Relaxed structures: MgY3Rh3Zn2

In MgY3Rh3Zn2, every Y atom was replaced by Sc or Lu. Each began in the structure of MgY3Rh3Zn2, and the atoms and the lattice relaxed within its symmetry.

MgY3Rh3Zn2 (Amm2), relaxed in PBEsol (VASP):
{"group": "Amm2", "cell": {"a": 3.877, "b": 12.328, "c": 7.096}, "sites": [["Mg", "2b", 0.5, 0, 0.361], ["Rh", "2a", 0, 0, 0.6123], ["Rh", "4e", 0.5, 0.166, 0.1009], ["Y", "2a", 0, 0, 0.9968], ["Y", "4d", 0, 0.2107, 0.3975], ["Zn", "4e", 0.5, 0.1255, 0.72]]}

MgSc3Rh3Zn2 (Amm2), relaxed in PBEsol (VASP):
{"group": "Amm2", "cell": {"a": 3.607, "b": 12.118, "c": 6.941}, "sites": [["Mg", "2b", 0.5, 0, 0.3519], ["Rh", "2a", 0, 0, 0.6159], ["Rh", "4e", 0.5, 0.164, 0.1002], ["Sc", "2a", 0, 0, 0.9862], ["Sc", "4d", 0, 0.2112, 0.403], ["Zn", "4e", 0.5, 0.1329, 0.7231]]}

MgLu3Rh3Zn2 (Amm2), relaxed in PBEsol (VASP):
{"group": "Amm2", "cell": {"a": 3.815, "b": 12.16, "c": 7.019}, "sites": [["Lu", "2a", 0, 0, 0.9963], ["Lu", "4d", 0, 0.2093, 0.3988], ["Mg", "2b", 0.5, 0, 0.3575], ["Rh", "2a", 0, 0, 0.6106], ["Rh", "4e", 0.5, 0.1658, 0.1], ["Zn", "4e", 0.5, 0.1271, 0.7224]]}

MgLu3Rh3Zn2 (Amm2), held on the lattice of MgY3Rh3Zn2, relaxed in r2SCAN (VASP):
{"group": "Amm2", "cell": {"a": 3.91, "b": 12.453, "c": 7.152}, "sites": [["Lu", "2a", 0, 0, 0.997], ["Lu", "4d", 0, 0.2096, 0.3981], ["Mg", "2b", 0.5, 0, 0.3598], ["Rh", "2a", 0, 0, 0.6117], ["Rh", "4e", 0.5, 0.1663, 0.0997], ["Zn", "4e", 0.5, 0.1263, 0.7213]]}

MgLu3Rh3Zn2 (Amm2), held on the lattice of MgY3Rh3Zn2, relaxed in PBEsol (VASP):
{"group": "Amm2", "cell": {"a": 3.877, "b": 12.328, "c": 7.096}, "sites": [["Lu", "2a", 0, 0, 0.9957], ["Lu", "4d", 0, 0.2095, 0.399], ["Mg", "2b", 0.5, 0, 0.3579], ["Rh", "2a", 0, 0, 0.6117], ["Rh", "4e", 0.5, 0.1666, 0.0994], ["Zn", "4e", 0.5, 0.1268, 0.7223]]}
